Relaxed structures: MgZn3O4

One point defect at a time was put into MgZn3O4: O vacancy (next to 2 Mg and 4 Zn); Zn-on-Mg antisite. The perfect cell has 32 atoms. Its lattice was held, and the atoms relaxed.

A neutral O vacancy (next to 2 Mg and 4 Zn) in MgZn3O4 (Pm-3m), 32-atom cell, relaxed in PBEsol (VASP):
{"group": "I4/mmm", "cell": {"a": 8.52, "c": 8.52}, "sites": [["Mg", "4d", 0, 0.5, 0.25], ["Mg", "4e", 0, 0, 0.2612], ["O", "2b", 0, 0, 0.5], ["O", "4c", 0, 0.5, 0], ["O", "8h", 0.2481, 0.2481, 0.5], ["O", "16n", 0, 0.2484, 0.2484], ["Zn", "8f", 0.25, 0.25, 0.25], ["Zn", "8i", 0, 0.2346, 0], ["Zn", "8j", 0, 0.2547, 0.5]]}

A neutral Zn-on-Mg antisite in MgZn3O4 (Pm-3m), 32-atom cell, relaxed in PBEsol (VASP):
{"group": "Im-3m", "cell": {"a": 8.52}, "sites": [["Mg", "6b", 0, 0, 0.5], ["O", "8c", 0.25, 0.25, 0.25], ["O", "12d", 0, 0.25, 0.5], ["O", "12e", 0, 0, 0.2521], ["Zn", "2a", 0, 0, 0], ["Zn", "24h", 0, 0.25, 0.25]]}
